Relaxed structures: SrSiO3

A uniaxial stress strained SrSiO3 along [110]. Positive strain is tensile. The atoms and the rest of the lattice relaxed, so that the only stress is the imposed one.

SrSiO3 (Pm-3m), -1.5% uniaxial strain along [110], relaxed in r2SCAN (VASP):
{"group": "Cmmm", "cell": {"a": 5.102, "b": 5.169, "c": 3.692}, "sites": [["O", "2b", 0, 0.5, 0], ["O", "4f", 0.25, 0.25, 0.5], ["Si", "2c", 0, 0.5, 0.5], ["Sr", "2a", 0, 0, 0]]}

SrSiO3 (Pm-3m), -1.5% uniaxial strain along [110], relaxed in PBEsol (Quantum ESPRESSO):
{"group": "Cmmm", "cell": {"a": 5.089, "b": 5.159, "c": 3.681}, "sites": [["O", "2b", 0, 0.5, 0], ["O", "4f", 0.25, 0.25, 0.5], ["Si", "2c", 0, 0.5, 0.5], ["Sr", "2a", 0, 0, 0]]}

SrSiO3 (Pm-3m), -1.5% uniaxial strain along [110], relaxed in r2SCAN+rVV10 (VASP):
{"group": "Cmmm", "cell": {"a": 5.091, "b": 5.159, "c": 3.685}, "sites": [["O", "2b", 0, 0.5, 0], ["O", "4f", 0.25, 0.25, 0.5], ["Si", "2c", 0, 0.5, 0.5], ["Sr", "2a", 0, 0, 0]]}

SrSiO3 (Pm-3m), -1.5% uniaxial strain along [110], relaxed in TM (VASP):
{"group": "Cmmm", "cell": {"a": 5.11, "b": 5.179, "c": 3.696}, "sites": [["O", "2b", 0, 0.5, 0], ["O", "4f", 0.25, 0.25, 0.5], ["Si", "2c", 0, 0.5, 0.5], ["Sr", "2a", 0, 0, 0]]}

SrSiO3 (Pm-3m), +1.5% uniaxial strain along [110], relaxed in r2SCAN (VASP):
{"group": "Cmmm", "cell": {"a": 5.19, "b": 5.257, "c": 3.633}, "sites": [["O", "2b", 0, 0.5, 0], ["O", "4f", 0.25, 0.25, 0.5], ["Si", "2c", 0, 0.5, 0.5], ["Sr", "2a", 0, 0, 0]]}

SrSiO3 (Pm-3m), +1.5% uniaxial strain along [110], relaxed in PBEsol (Quantum ESPRESSO):
{"group": "Cmmm", "cell": {"a": 5.175, "b": 5.244, "c": 3.626}, "sites": [["O", "2b", 0, 0.5, 0], ["O", "4f", 0.25, 0.25, 0.5], ["Si", "2c", 0, 0.5, 0.5], ["Sr", "2a", 0, 0, 0]]}

SrSiO3 (Pm-3m), +1.5% uniaxial strain along [110], relaxed in r2SCAN+rVV10 (VASP):
{"group": "Cmmm", "cell": {"a": 5.179, "b": 5.246, "c": 3.626}, "sites": [["O", "2b", 0, 0.5, 0], ["O", "4f", 0.25, 0.25, 0.5], ["Si", "2c", 0, 0.5, 0.5], ["Sr", "2a", 0, 0, 0]]}

SrSiO3 (Pm-3m), +1.5% uniaxial strain along [110], relaxed in TM (VASP):
{"group": "Cmmm", "cell": {"a": 5.197, "b": 5.265, "c": 3.641}, "sites": [["O", "2b", 0, 0.5, 0], ["O", "4f", 0.25, 0.25, 0.5], ["Si", "2c", 0, 0.5, 0.5], ["Sr", "2a", 0, 0, 0]]}

SrSiO3 (Pm-3m), +3% uniaxial strain along [110], relaxed in r2SCAN (VASP):
{"group": "Cmmm", "cell": {"a": 5.202, "b": 5.335, "c": 3.606}, "sites": [["O", "2b", 0, 0.5, 0], ["O", "4f", 0.25, 0.25, 0.5], ["Si", "2c", 0, 0.5, 0.5], ["Sr", "2a", 0, 0, 0]]}

SrSiO3 (Pm-3m), +3% uniaxial strain along [110], relaxed in PBEsol (Quantum ESPRESSO):
{"group": "Cmmm", "cell": {"a": 5.184, "b": 5.321, "c": 3.601}, "sites": [["O", "2b", 0, 0.5, 0], ["O", "4f", 0.25, 0.25, 0.5], ["Si", "2c", 0, 0.5, 0.5], ["Sr", "2a", 0, 0, 0]]}

SrSiO3 (Pm-3m), +3% uniaxial strain along [110], relaxed in r2SCAN+rVV10 (VASP):
{"group": "Cmmm", "cell": {"a": 5.19, "b": 5.324, "c": 3.599}, "sites": [["O", "2b", 0, 0.5, 0], ["O", "4f", 0.25, 0.25, 0.5], ["Si", "2c", 0, 0.5, 0.5], ["Sr", "2a", 0, 0, 0]]}

SrSiO3 (Pm-3m), +3% uniaxial strain along [110], relaxed in TM (VASP):
{"group": "Cmmm", "cell": {"a": 5.207, "b": 5.343, "c": 3.614}, "sites": [["O", "2b", 0, 0.5, 0], ["O", "4f", 0.25, 0.25, 0.5], ["Si", "2c", 0, 0.5, 0.5], ["Sr", "2a", 0, 0, 0]]}

SrSiO3 (Pm-3m), +3% uniaxial strain along [110], other dimensions held, relaxed in r2SCAN (VASP):
{"group": "Cmmm", "cell": {"a": 5.179, "b": 5.335, "c": 3.662}, "sites": [["O", "2b", 0, 0.5, 0], ["O", "4f", 0.25, 0.25, 0.5], ["Si", "2c", 0, 0.5, 0.5], ["Sr", "2a", 0, 0, 0]]}

SrSiO3 (Pm-3m), +3% uniaxial strain along [110], other dimensions held, relaxed in PBEsol (Quantum ESPRESSO):
{"group": "Cmmm", "cell": {"a": 5.166, "b": 5.321, "c": 3.653}, "sites": [["O", "2b", 0, 0.5, 0], ["O", "4f", 0.25, 0.25, 0.5], ["Si", "2c", 0, 0.5, 0.5], ["Sr", "2a", 0, 0, 0]]}

SrSiO3 (Pm-3m), +3% uniaxial strain along [110], other dimensions held, relaxed in r2SCAN+rVV10 (VASP):
{"group": "Cmmm", "cell": {"a": 5.169, "b": 5.324, "c": 3.655}, "sites": [["O", "2b", 0, 0.5, 0], ["O", "4f", 0.25, 0.25, 0.5], ["Si", "2c", 0, 0.5, 0.5], ["Sr", "2a", 0, 0, 0]]}

SrSiO3 (Pm-3m), +3% uniaxial strain along [110], other dimensions held, relaxed in TM (VASP):
{"group": "Cmmm", "cell": {"a": 5.188, "b": 5.343, "c": 3.668}, "sites": [["O", "2b", 0, 0.5, 0], ["O", "4f", 0.25, 0.25, 0.5], ["Si", "2c", 0, 0.5, 0.5], ["Sr", "2a", 0, 0, 0]]}
